Relaxed structures: Sn5Si9

A uniaxial stress strained Sn5Si9 along [11-20]. Positive strain is tensile. The atoms and the rest of the lattice relaxed, so that the only stress is the imposed one.

Sn5Si9 (R3m), -2.4% uniaxial strain along [11-20], relaxed in PBE:
{"group": "Cm", "cell": {"a": 7.277, "b": 4.07, "c": 24.046, "beta": 95.36}, "sites": [["Si", "2a", 0.0332, 0, 0.0968], ["Si", "2a", 0.1459, 0.5, 0.9404], ["Si", "2a", 0.2508, 0.5, 0.2465], ["Si", "2a", 0.2794, 0.5, 0.3445], ["Si", "2a", 0.3235, 0, 0.969], ["Si", "2a", 0.3556, 0, 0.0681], ["Si", "2a", 0.3997, 0.5, 0.6926], ["Si", "2a", 0.4283, 0.5, 0.7907], ["Si", "2a", 0.496, 0, 0.4936], ["Sn", "2a", 0.0676, 0, 0.2066], ["Sn", "2a", 0.1115, 0.5, 0.8306], ["Sn", "2a", 0.1789, 0, 0.5334], ["Sn", "2a", 0.2166, 0, 0.6528], ["Sn", "2a", 0.4627, 0, 0.3844]]}

Sn5Si9 (R3m), -1.2% uniaxial strain along [11-20], relaxed in PBE:
{"group": "Cm", "cell": {"a": 7.25, "b": 4.12, "c": 24.015, "beta": 95.56}, "sites": [["Si", "2a", 0.0328, 0, 0.097], ["Si", "2a", 0.1463, 0.5, 0.9402], ["Si", "2a", 0.2498, 0.5, 0.2465], ["Si", "2a", 0.2805, 0.5, 0.3448], ["Si", "2a", 0.3232, 0, 0.9689], ["Si", "2a", 0.3559, 0, 0.0682], ["Si", "2a", 0.3985, 0.5, 0.6923], ["Si", "2a", 0.4294, 0.5, 0.7907], ["Si", "2a", 0.497, 0, 0.4938], ["Sn", "2a", 0.0683, 0, 0.207], ["Sn", "2a", 0.1108, 0.5, 0.8302], ["Sn", "2a", 0.1783, 0, 0.5332], ["Sn", "2a", 0.2171, 0, 0.6529], ["Sn", "2a", 0.462, 0, 0.3843]]}

Sn5Si9 (R3m), +1.2% uniaxial strain along [11-20], relaxed in PBE:
{"group": "Cm", "cell": {"a": 7.196, "b": 4.22, "c": 23.951, "beta": 95.97}, "sites": [["Si", "2a", 0.0319, 0, 0.097], ["Si", "2a", 0.1471, 0.5, 0.9402], ["Si", "2a", 0.248, 0.5, 0.2464], ["Si", "2a", 0.2827, 0.5, 0.3451], ["Si", "2a", 0.3227, 0, 0.9688], ["Si", "2a", 0.3563, 0, 0.0684], ["Si", "2a", 0.3963, 0.5, 0.692], ["Si", "2a", 0.431, 0.5, 0.7908], ["Si", "2a", 0.4989, 0, 0.494], ["Sn", "2a", 0.0699, 0, 0.2074], ["Sn", "2a", 0.1091, 0.5, 0.8297], ["Sn", "2a", 0.1771, 0, 0.5329], ["Sn", "2a", 0.2182, 0, 0.6531], ["Sn", "2a", 0.4608, 0, 0.3841]]}

Sn5Si9 (R3m), +2.4% uniaxial strain along [11-20], relaxed in PBE:
{"group": "Cm", "cell": {"a": 7.169, "b": 4.27, "c": 23.918, "beta": 96.19}, "sites": [["Si", "2a", 0.0314, 0, 0.0969], ["Si", "2a", 0.1476, 0.5, 0.9403], ["Si", "2a", 0.2472, 0.5, 0.2463], ["Si", "2a", 0.2837, 0.5, 0.3452], ["Si", "2a", 0.3225, 0, 0.9687], ["Si", "2a", 0.3565, 0, 0.0685], ["Si", "2a", 0.3952, 0.5, 0.6919], ["Si", "2a", 0.4317, 0.5, 0.7909], ["Si", "2a", 0.4998, 0, 0.4942], ["Sn", "2a", 0.0706, 0, 0.2075], ["Sn", "2a", 0.1083, 0.5, 0.8296], ["Sn", "2a", 0.1765, 0, 0.5328], ["Sn", "2a", 0.2187, 0, 0.6533], ["Sn", "2a", 0.4602, 0, 0.3839]]}

Sn5Si9 (R3m), +2.4% uniaxial strain along [11-20], other dimensions held, relaxed in PBE:
{"group": "Cm", "cell": {"a": 7.223, "b": 4.27, "c": 23.984, "beta": 95.76}, "sites": [["Si", "2a", 0.0008, 0.5, 0.5059], ["Si", "2a", 0.0684, 0, 0.2092], ["Si", "2a", 0.1038, 0, 0.3081], ["Si", "2a", 0.1439, 0.5, 0.9316], ["Si", "2a", 0.1771, 0.5, 0.0313], ["Si", "2a", 0.217, 0, 0.6547], ["Si", "2a", 0.2526, 0, 0.7536], ["Si", "2a", 0.3524, 0, 0.0599], ["Si", "2a", 0.4686, 0.5, 0.9029], ["Sn", "2a", 0.0403, 0.5, 0.6161], ["Sn", "2a", 0.2807, 0.5, 0.3467], ["Sn", "2a", 0.3239, 0.5, 0.4673], ["Sn", "2a", 0.3915, 0, 0.1706], ["Sn", "2a", 0.4294, 0.5, 0.7923]]}
